Relaxed structures: MgCuAl4O8

One point defect at a time was put into MgCuAl4O8: O vacancy (next to 3 Al and 1 Mg); O vacancy (next to 3 Al and 1 Cu); Al vacancy. The perfect cell has 28 atoms. Its lattice was held, and the atoms relaxed.

A neutral O vacancy (next to 3 Al and 1 Mg) in MgCuAl4O8 (F-43m), 28-atom cell, spin-polarized, relaxed in PBEsol (VASP):
27
Lattice="4.0484 0 4.0484 4.0484 0 -4.0484 0 8.0969 0" pbc="T T T"
O 3.223 0.823 -3.113
Mg 2.051 1.996 -1.998
O 2.857 6.95 -1.192
O 5.205 1.124 -1.144
Al 5.08 3.038 -0.989
Al 3.02 5.046 -1.029
O 3.157 3.14 -0.893
O 4.934 4.945 -0.899
O 0.936 0.823 -0.826
Cu 3.95 0.014 -0.1
Cu 0.011 4.116 0.01
O 4.968 3.126 0.919
O 3.151 4.945 0.885
Al 1.029 1.195 1.028
Al 3.061 3.038 1.03
Al 5.045 5.027 0.996
O 5.097 6.966 1.048
Al 6.905 7.074 0.987
O 6.937 5.216 1.117
O 2.905 1.124 1.156
O 1.157 2.984 1.156
Mg 2.118 5.969 2.117
O 2.942 2.902 2.941
O 5.167 5.216 2.888
Al 5.036 7.074 2.856
Al 3.04 1.03 3.04
O 3.207 7.172 3.206

A neutral O vacancy (next to 3 Al and 1 Cu) in MgCuAl4O8 (F-43m), 28-atom cell, spin-polarized, relaxed in PBEsol (VASP):
27
Lattice="4.0484 0 4.0484 4.0484 0 -4.0484 0 8.0969 0" pbc="T T T"
Cu 3.999 3.961 -3.999
O 3.117 0.886 -3.117
O 4.904 7.179 -3.137
Al 5.051 1.033 -3.006
Al 2.996 7.087 -2.996
O 2.852 5.154 -2.852
Mg 2.015 2.054 -2.015
O 5.17 1.145 -1.122
O 2.793 6.854 -1.054
Al 7.055 1.033 -1.003
Al 5.095 3.022 -1.047
O 5.034 4.972 -0.985
Al 3.208 5.051 -1.041
Al 0.975 7.244 -0.975
O 0.877 0.957 -0.877
O 3.171 3.182 -0.926
O 7.186 7.179 -0.856
Cu 4.061 8.071 -0.013
Al 5.09 5.051 0.841
O 4.975 3.182 0.878
O 3.197 4.94 0.852
Al 3.055 3.014 0.993
O 2.901 1.12 1.147
O 1.164 2.943 1.115
O 5.102 6.854 1.256
Mg 2.109 6.118 1.94
O 2.933 2.943 2.884

A neutral Al vacancy in MgCuAl4O8 (F-43m), 28-atom cell, spin-polarized, relaxed in PBEsol (VASP):
27
Lattice="4.0484 0 4.0484 4.0484 0 -4.0484 0 8.0969 0" pbc="T T T"
Al 3.069 7.125 -3.068
O 2.932 6.968 -1.117
Al 5.04 3.047 -1.001
Al 3.054 5.049 -0.995
Al 0.981 7.125 -0.979
O 5.21 1.164 -0.919
O 3.147 3.15 -0.902
O 4.943 4.961 -0.897
Cu 4.025 0.033 -0.024
Cu 0.028 4.008 0.028
O 0.838 7.009 0.838
O 7.033 0.855 0.86
O 4.957 3.185 0.908
O 3.151 4.961 0.895
Al 3.048 3.047 0.991
Al 5.036 5.05 0.987
O 6.962 5.148 1.126
O 5.158 6.941 1.109
O 3.13 1.164 1.161
O 1.176 3.111 1.176
Mg 6.072 2.036 2.023
Mg 2.01 6.072 2.01
O 2.94 2.95 2.94
O 5.174 5.148 2.914
O 4.908 0.855 2.985
Al 3.07 0.973 3.07
O 3.119 7.168 3.119
